Relaxed structures: HfZr3O8

In HfZr3O8, one Zr atom in 6 (site 2 of 2) was replaced by Nb or Lu. All runs used one cell of 24 atoms, in which the atoms and the lattice relaxed.

HfZr3O8 (Amm2), relaxed in PBE (VASP):
{"group": "Amm2", "cell": {"a": 3.615, "b": 7.227, "c": 10.535}, "sites": [["Hf", "2a", 0, 0, 0.9992], ["O", "2b", 0.5, 0, 0.1524], ["O", "2b", 0.5, 0, 0.4026], ["O", "2b", 0.5, 0, 0.6528], ["O", "2b", 0.5, 0, 0.9046], ["O", "4d", 0, 0.2474, 0.8474], ["O", "4d", 0, 0.2485, 0.0964], ["Zr", "2a", 0, 0, 0.5007], ["Zr", "4e", 0.5, 0.2497, 0.25]]}

Nb substituting for Zr (site 2 of 2) in HfZr3O8 (Amm2), 1 in 6, spin-polarized, relaxed in PBE (VASP):
{"group": "Imm2", "cell": {"a": 7.22, "b": 7.224, "c": 10.47}, "sites": [["Hf", "2a", 0, 0, 0.9992], ["Hf", "2b", 0, 0.5, 0.9979], ["Nb", "2a", 0, 0, 0.5021], ["O", "4c", 0.2326, 0.5, 0.8488], ["O", "4c", 0.2387, 0.5, 0.3486], ["O", "4c", 0.2417, 0, 0.0989], ["O", "4c", 0.2417, 0, 0.5951], ["O", "4d", 0, 0.2397, 0.4035], ["O", "4d", 0, 0.2432, 0.9024], ["O", "4d", 0, 0.2626, 0.651], ["O", "4d", 0, 0.2649, 0.1512], ["Zr", "2b", 0, 0.5, 0.5012], ["Zr", "8e", 0.2496, 0.2511, 0.7501]]}

Lu substituting for Zr (site 2 of 2) in HfZr3O8 (Amm2), 1 in 6, spin-polarized, relaxed in PBE (VASP):
{"group": "Imm2", "cell": {"a": 7.274, "b": 7.314, "c": 10.484}, "sites": [["Hf", "2a", 0, 0, 0.0002], ["Hf", "2b", 0, 0.5, 0.9954], ["Lu", "2a", 0, 0, 0.5009], ["O", "4c", 0.2281, 0, 0.8492], ["O", "4c", 0.2289, 0.5, 0.1061], ["O", "4c", 0.2442, 0.5, 0.596], ["O", "4c", 0.2499, 0, 0.3471], ["O", "4d", 0, 0.2252, 0.1509], ["O", "4d", 0, 0.2441, 0.6535], ["O", "4d", 0, 0.2547, 0.905], ["O", "4d", 0, 0.2661, 0.3933], ["Zr", "2b", 0, 0.5, 0.5001], ["Zr", "8e", 0.2483, 0.2518, 0.2503]]}
